Relaxed structures: Hf3S5Te

In a sheet of Hf3S5Te, every Hf atom was replaced by Ti, Ge or Zr. Each began in the structure of Hf3S5Te, and the atoms and the in-plane lattice relaxed within its symmetry.

A sheet of Ti3S5Te, relaxed in PBE (GPAW):
9
Lattice="0.6441 -3.353 0 8.5857 3.3876 0 0 0 16.2675" pbc="T T F"
S 5.288 -0.723 6.45
S 7.916 1.521 6.52
S 1.931 0.371 6.588
Ti 3.405 -1.084 7.833
Ti 9.14 0.017 7.89
Ti 5.927 1.139 7.915
S 7.197 -0.356 9.329
S 3.992 0.767 9.31
Te 1.353 -1.478 9.83

A sheet of Ge3S5Te, relaxed in PBE (GPAW):
9
Lattice="0.6423 -3.344 0 8.8342 3.4306 0 0 0 16.1688" pbc="T T F"
S 8.113 1.558 6.366
S 5.358 -0.705 6.46
S 2.096 0.403 6.6
Ge 9.348 0.062 7.719
Ge 6.05 1.162 7.84
Ge 3.445 -1.072 7.971
S 7.397 -0.313 9.181
S 4.195 0.806 9.317
Te 1.381 -1.468 9.814

A sheet of Zr3S5Te, relaxed in PBE (GPAW):
9
Lattice="0.7016 -3.6527 0 9.1537 3.6521 0 0 0 16.4188" pbc="T T F"
S 5.647 -0.809 6.511
S 2.078 0.399 6.597
S 8.464 1.626 6.575
Zr 3.58 -1.206 7.933
Zr 9.806 -0.01 7.969
Zr 6.326 1.215 7.976
S 7.691 -0.416 9.406
S 4.245 0.815 9.393
Te 1.44 -1.617 9.916

A sheet of Ge3S5Te, held on the lattice of Hf3S5Te, relaxed in PBE (GPAW):
9
Lattice="0.6991 -3.6396 0 9.0832 3.6317 0 0 0 16.3309" pbc="T T F"
S 5.556 -0.82 6.607
S 8.377 1.609 6.602
S 2.11 0.405 6.693
Ge 9.681 -0.027 7.926
Ge 3.568 -1.202 8.001
Ge 6.248 1.2 7.966
S 7.649 -0.418 9.267
S 4.3 0.826 9.327
Te 1.424 -1.613 9.77
